Tetragonal W2V3MoCr2 from first principles

W2V3MoCr2 was derived from WMo2Cr (P4mm) by replacing 75% of the Mo by V in an ordered pattern.

Structure relaxed by r2SCAN in a DFT program. Relaxed separately: the hybrid HSE06, PBEsol and the machine-learned potential MACE-MPA-0.

Computing times, on virtual CPUs of a shared AMD EPYC server
Method | k-points | One run
r2SCAN | 10×10×10 | 1.9 min on 1 CPU
PBEsol | 10×10×10 | 65 s on 1 CPU
HSE06 | 8×8×8 | 74 s on 8 CPUs
MACE-MPA-0 | n/a | under 1 s on 1 CPU
One run is the wall time to compute the 8-atom cell from scratch, at fixed geometry with those k-points, plus any analysis of its bands, orbitals and charges, which differs between methods.

The properties listed below are for a state with no moment on Cr. HSE06 tends to make a metal's bands too wide and its moments too large, so a GGA is often nearer to measurement. The density of states is a broadened average over interpolated bands, and can be 20% or more from the value at the Fermi level itself.

Property | r2SCAN | HSE06 | PBEsol | MACE-MPA-0
Formation energy (eV/atom) | 0.002 | 0.178 | −0.061 | −0.050
Volume per atom (Å³) | 13.71 | 13.53 | 13.46 | 14.02
Bulk modulus (GPa) | n/a | 267 | 259 | 299
Density of states within 0.4 eV of E_F (states/eV per atom) | 0.68 | 0.52 | 0.68 | n/a
Shear modulus (GPa) | n/a | 84 | 101 | 92
Debye temperature from elasticity (K) | n/a | 388 | 422 | 409

It has no band gap in r2SCAN, and the states at the Fermi level are mainly V d and Cr d. It has none in HSE06 either.

At 0 K, r2SCAN finds no imaginary vibration at the zone centre. Its r2SCAN energy of mixing from WMo2Cr and WV2Cr in the P4mm structure is −34 meV/atom.

The crystal is tetragonal (I4mm). Its primitive cell in POSCAR format:
W2V3MoCr2
1.0
-3.0169 3.0169 0
-3.0169 -3.0169 0
3.0169 0 6.0232
Cr V Mo W
2 3 1 2
Direct
0.1241 0.6241 0.2482
0.6205 0.1205 0.241
0.2417 0.2417 0.4834
0.7417 0.7417 0.4834
0.3672 0.8672 0.7344
0.866 0.366 0.7321
0.9996 0.9996 0.9992
0.4996 0.4996 0.9992